Mg6NbV2Pb3 (C2/m)

This crystal was built from Mg2TiIn (P4/mmm) by replacing In by Pb, then replacing 33.3% of the Ti by Nb in an ordered pattern, then replacing Ti by V.

Method
Our DFT code relaxed the cell in r2SCAN, with our DFT code's soft PAW datasets, plane waves to 500 eV, Gaussian smearing of 0.1 eV. A copy was also relaxed with the hybrid HSE06 (our DFT code) and PBEsol (our DFT code).

Computing times, on virtual CPUs of a shared AMD EPYC server
Method | k-points | One run
r2SCAN (our DFT code) | 6×6×5 | 2.8 min on 2 CPUs
PBEsol (our DFT code) | 6×6×5 | 2.1 min on 1 CPU
r2SCAN+SOC (VASP) | 6×6×5 | not given
r2SCAN+rVV10 (our DFT code) | 6×6×5 | 82 s on 2 CPUs
HSE06 (our DFT code) | 6×6×5 | 2.1 min on 16 CPUs
PBEsol+DMFT (w2dynamics) | 6×6×4 | not given
One run is the wall time to compute the 12-atom cell from scratch, at fixed geometry with those k-points, plus any analysis of its bands, orbitals and charges, which differs between methods. DMFT's k-points and times are for primitive cells, which can have fewer atoms, and one run covers its bands and all the iterations of its loop.

r2SCAN tends to overstate a metal's moments. HSE06 tends to make a metal's bands too wide and its moments too large, so a GGA is often nearer to measurement. Bulk Mg6NbV2Pb3 was computed with parallel spins. At its relaxed geometry under PBEsol, the lower of two antiparallel starts ends within 15 meV per magnetic atom, so the true order is left open.

Structure
The crystal is monoclinic (C2/m). Its primitive cell in extended XYZ format, in Å:
12
Lattice="4.3635 -4.3635 0 -4.3457 0.0178 -4.3785 4.3201 4.3201 -4.3704" pbc="T T T"
Mg 0.009 -2.173 -2.189
Mg 4.354 -2.195 -2.182
Mg -0.017 2.169 -6.567
Mg -2.173 0.009 -2.189
Mg 2.169 -0.009 -2.182
Mg 2.169 -0.017 -6.567
Nb 0 0 0
V 0.001 0.001 -4.375
V 4.336 -0.027 -4.374
Pb 2.199 -2.164 -4.374
Pb 2.138 2.138 -4.375
Pb 2.182 -2.182 0

Stability
At 0 K, r2SCAN finds no imaginary vibration at the zone centre. In r2SCAN it is unstable against its elements.

Properties
Property | Method and value
Formation energy (eV/atom) | r2SCAN gives 0.075, HSE06 gives −0.028, PBEsol gives 0.212
Spin moment per atom (μB) | r2SCAN gives 0.31, HSE06 gives 0.31, PBEsol gives 0.38
Volume per atom (Å³) | r2SCAN gives 20.63, HSE06 gives 20.75, PBEsol gives 19.99
Bulk modulus (GPa) | PBEsol gives 64

It has no band gap in r2SCAN, and the states at the Fermi level are mainly V d, Nb d and Pb p. It has none in HSE06 either. Dynamical mean-field theory (PBEsol+DMFT in w2dynamics; U = 3 eV and J = 0.48 eV on Nb d; U = 4.9 eV and J = 0.64 eV on V d) describes the paramagnet at 600 K. Such results depend on U and J. The paramagnet is a bad metal, in which d electrons of V scatter too strongly to form quasiparticles, so it has no mass enhancement. It has unscreened d moments of up to 3.5 μB.